Tetragonal KSrAl7Ge from first principles

This crystal was modelled from BaSrAl7Ge (P4mm; itself made from Sr2Al7Ge by substitution) by replacing Ba by K.

Quantum ESPRESSO relaxed the cell in PBE, with SPMS 1.0 norm-conserving PBE pseudopotentials, cutoffs of 50 Ry for the orbitals and 200 Ry for the density, and Gaussian smearing of 0.1 eV. A copy was also relaxed with the machine-learned potential PET-OMat-S.

Computing times, on virtual CPUs of a shared server
Method | k-points | One run
PBE (Quantum ESPRESSO) | 8×8×3 | 82 s on 4 CPUs
rSCAN (VASP) | 8×8×3 | not given
PET-OMat-S | n/a | under 1 s on 1 CPU
One run is the wall time to compute the 10-atom cell from scratch, at fixed geometry with those k-points, plus any analysis of its bands, orbitals and charges, which differs between methods.

The density of states is a broadened average over interpolated bands, and can be 20% or more from the value at the Fermi level itself. In a related crystal, the density of states at E_F still moved on a denser k-mesh.

Property | Method and value
Formation energy (eV/atom) | PBE gives −0.126, PET-OMat-S gives −0.127
Volume per atom (Å³) | PBE gives 22.50, PET-OMat-S gives 22.50
Density of states at E_F (states/eV per atom) | PBE gives 0.30

It has no band gap in PBE, and the states at the Fermi level are mainly Al p and Al s.

At 0 K, PET-OMat-S finds almost no stiffness against one strain.

The crystal is tetragonal (P4mm). Its primitive cell in extended XYZ format, in Å:
10
Lattice="0 -4.4726 0 -4.4726 0 0 0 0 -11.2457" pbc="T T T"
Al 0 -2.236 -8.465
Al -2.236 0 -2.771
Al -2.236 0 -8.465
Al 0 -2.236 -2.771
Al 0 0 -4.294
Al 0 0 -6.994
Al -2.236 -2.236 -1.271
Ge -2.236 -2.236 -9.966
Sr 0 0 -11.235
K -2.236 -2.236 -5.62